Relaxed structures: TaWS2Se2

In TaWS2Se2, one Se atom in 8 was replaced by Sb or Bi. All runs used one cell of 24 atoms, in which the atoms and the lattice relaxed.

TaWS2Se2 (P-6m2), relaxed in r2SCAN+D3(BJ) (VASP):
{"group": "P-6m2", "cell": {"a": 3.311, "c": 12.6}, "sites": [["S", "2h", "1/3", "2/3", 0.1234], ["Se", "2g", 0, 0, 0.3683], ["Ta", "1a", 0, 0, 0], ["W", "1d", "1/3", "2/3", 0.5]]}

TaWS2Se2 (P-6m2), relaxed in rev-vdW-DF2 (CP2K):
{"group": "P-6m2", "cell": {"a": 3.317, "c": 12.686}, "sites": [["S", "2h", "1/3", "2/3", 0.1237], ["Se", "2g", 0, 0, 0.3669], ["Ta", "1a", 0, 0, 0], ["W", "1d", "1/3", "2/3", 0.5]]}

Sb substituting for Se in TaWS2Se2 (P-6m2), 1 in 8, relaxed in r2SCAN+D3(BJ) (VASP):
{"group": "P3m1", "cell": {"a": 6.627, "c": 12.735}, "sites": [["S", "1c", "2/3", "1/3", 0.1239], ["S", "1c", "2/3", "1/3", 0.8728], ["S", "3d", 0.1678, 0.3356, 0.1187], ["S", "3d", 0.168, 0.3359, 0.8772], ["Sb", "1a", 0, 0, 0.3428], ["Se", "1a", 0, 0, 0.6372], ["Se", "3d", 0.001, 0.5005, 0.6338], ["Se", "3d", 0.5003, 0.0005, 0.3746], ["Ta", "1a", 0, 0, 0.9974], ["Ta", "3d", 0.5052, 0.0105, 0.9983], ["W", "1c", "2/3", "1/3", 0.5042], ["W", "3d", 0.1622, 0.3244, 0.5046]]}

Sb substituting for Se in TaWS2Se2 (P-6m2), 1 in 8, relaxed in PBE+D3(BJ) (VASP):
{"group": "P3m1", "cell": {"a": 6.572, "c": 12.413}, "sites": [["S", "1c", "2/3", "1/3", 0.1273], ["S", "1c", "2/3", "1/3", 0.872], ["S", "3d", 0.1662, 0.3324, 0.125], ["S", "3d", 0.1675, 0.3349, 0.8725], ["Sb", "1a", 0, 0, 0.3348], ["Se", "1a", 0, 0, 0.6413], ["Se", "3d", 0.0016, 0.5008, 0.6387], ["Se", "3d", 0.5005, 0.001, 0.3682], ["Ta", "1a", 0, 0, 0.9971], ["Ta", "3d", 0.5014, 0.0028, 0.9996], ["W", "1c", "2/3", "1/3", 0.5033], ["W", "3d", 0.1631, 0.3262, 0.504]]}

Sb substituting for Se in TaWS2Se2 (P-6m2), 1 in 8, relaxed in rev-vdW-DF2 (CP2K):
{"group": "P3m1", "cell": {"a": 6.632, "c": 12.866}, "sites": [["S", "1c", "2/3", "1/3", 0.1219], ["S", "1c", "2/3", "1/3", 0.8742], ["S", "3d", 0.1672, 0.3345, 0.1188], ["S", "3d", 0.1674, 0.3348, 0.8762], ["Sb", "1a", 0, 0, 0.3398], ["Se", "1a", 0, 0, 0.639], ["Se", "3d", 0.0016, 0.5008, 0.6355], ["Se", "3d", 0.5005, 0.001, 0.3741], ["Ta", "1a", 0, 0, 0.9971], ["Ta", "3d", 0.5026, 0.0052, 0.9979], ["W", "1c", "2/3", "1/3", 0.5046], ["W", "3d", 0.1622, 0.3244, 0.5053]]}

Bi substituting for Se in TaWS2Se2 (P-6m2), 1 in 8, relaxed in r2SCAN+D3(BJ) (VASP):
{"group": "P3m1", "cell": {"a": 6.614, "c": 12.822}, "sites": [["Bi", "1a", 0, 0, 0.3306], ["S", "1c", "2/3", "1/3", 0.1231], ["S", "1c", "2/3", "1/3", 0.873], ["S", "3d", 0.1678, 0.3357, 0.1175], ["S", "3d", 0.168, 0.336, 0.8775], ["Se", "1a", 0, 0, 0.6387], ["Se", "3d", 0.0025, 0.5012, 0.6347], ["Se", "3d", 0.501, 0.0019, 0.377], ["Ta", "1a", 0, 0, 0.9966], ["Ta", "3d", 0.5054, 0.0109, 0.9977], ["W", "1c", "2/3", "1/3", 0.5059], ["W", "3d", 0.1616, 0.3231, 0.5064]]}

Bi substituting for Se in TaWS2Se2 (P-6m2), 1 in 8, relaxed in PBE+D3(BJ) (VASP):
{"group": "P3m1", "cell": {"a": 6.56, "c": 12.553}, "sites": [["Bi", "1a", 0, 0, 0.3224], ["S", "1c", "2/3", "1/3", 0.1255], ["S", "1c", "2/3", "1/3", 0.8713], ["S", "3d", 0.1671, 0.3343, 0.1222], ["S", "3d", 0.1674, 0.3348, 0.8729], ["Se", "1a", 0, 0, 0.6437], ["Se", "3d", 0.003, 0.5015, 0.6397], ["Se", "3d", 0.5011, 0.0022, 0.372], ["Ta", "1a", 0, 0, 0.9963], ["Ta", "3d", 0.5021, 0.0043, 0.998], ["W", "1c", "2/3", "1/3", 0.5058], ["W", "3d", 0.162, 0.324, 0.5068]]}

Bi substituting for Se in TaWS2Se2 (P-6m2), 1 in 8, relaxed in rev-vdW-DF2 (CP2K):
{"group": "P3m1", "cell": {"a": 6.625, "c": 12.945}, "sites": [["Bi", "1a", 0, 0, 0.3283], ["S", "1c", "2/3", "1/3", 0.1202], ["S", "1c", "2/3", "1/3", 0.8745], ["S", "3d", 0.1672, 0.3344, 0.8761], ["S", "3d", 0.1673, 0.3346, 0.1174], ["Se", "1a", 0, 0, 0.6406], ["Se", "3d", 0.0026, 0.5013, 0.6366], ["Se", "3d", 0.501, 0.002, 0.3768], ["Ta", "1a", 0, 0, 0.9961], ["Ta", "3d", 0.5021, 0.0042, 0.997], ["W", "1c", "2/3", "1/3", 0.5066], ["W", "3d", 0.1617, 0.3233, 0.5074]]}
